Relaxed structures: TaBiV2O10

In TaBiV2O10, every V atom was replaced by P, As or Sb. Each began in the structure of TaBiV2O10, and the atoms and the lattice relaxed within its symmetry.

TaBiP2O10 (Pm), held on the lattice of TaBiV2O10, relaxed in PBE (VASP):
{"group": "Pm", "cell": {"a": 3.999, "b": 3.835, "c": 12.822, "beta": 90.21}, "sites": [["Bi", "1a", 0.0157, 0, 0.8266], ["O", "1a", 0.0095, 0, 0.061], ["O", "1a", 0.0613, 0, 0.6471], ["O", "1a", 0.4949, 0, 0.1812], ["O", "1a", 0.5164, 0, 0.8726], ["O", "1a", 0.9931, 0, 0.3037], ["O", "1b", 0.4921, 0.5, 0.3679], ["O", "1b", 0.4923, 0.5, 0.63], ["O", "1b", 0.9466, 0.5, 0.2014], ["O", "1b", 0.9728, 0.5, 0.746], ["O", "1b", 0.9813, 0.5, 0.5109], ["P", "1a", 0.8685, 0, 0.1696], ["P", "1b", 0.1202, 0.5, 0.6255], ["Ta", "1b", 0.0355, 0.5, 0.3564]]}
